Relaxed structures: Ag2GeO2

A uniaxial stress strained Ag2GeO2 along [001]. Positive strain is tensile. Indices refer to the conventional cell of the ordered crystal (C2/c). The atoms and the rest of the lattice relaxed, so that the only stress is the imposed one.

Ag2GeO2 (C2/c), +1% uniaxial strain along [001], relaxed in PBEsol (VASP):
{"group": "C2/c", "cell": {"a": 8.051, "b": 8.531, "c": 5.585, "beta": 127.92}, "sites": [["Ag", "4a", 0, 0, 0], ["Ag", "4c", 0.25, 0.25, 0], ["Ge", "4e", 0, 0.3983, 0.25], ["O", "8f", 0.1742, 0.4534, 0.7381]]}

Ag2GeO2 (C2/c), +2% uniaxial strain along [001], relaxed in PBEsol (VASP):
{"group": "C2/c", "cell": {"a": 8.074, "b": 8.519, "c": 5.64, "beta": 128.27}, "sites": [["Ag", "4a", 0, 0, 0], ["Ag", "4c", 0.25, 0.25, 0], ["Ge", "4e", 0, 0.3987, 0.25], ["O", "8f", 0.1741, 0.4531, 0.7388]]}

Ag2GeO2 (C2/c), +3% uniaxial strain along [001], relaxed in PBEsol (VASP):
{"group": "C2/c", "cell": {"a": 8.095, "b": 8.51, "c": 5.695, "beta": 128.61}, "sites": [["Ag", "4a", 0, 0, 0], ["Ag", "4c", 0.25, 0.25, 0], ["Ge", "4e", 0, 0.3991, 0.25], ["O", "8f", 0.174, 0.4528, 0.7396]]}

Ag2GeO2 (C2/c), +3% uniaxial strain along [001], other dimensions held, relaxed in PBEsol (VASP):
{"group": "C2/c", "cell": {"a": 8.116, "b": 8.545, "c": 5.695, "beta": 128.38}, "sites": [["Ag", "4a", 0, 0, 0], ["Ag", "4c", 0.25, 0.25, 0], ["Ge", "4e", 0, 0.4003, 0.25], ["O", "8f", 0.1745, 0.4527, 0.7406]]}
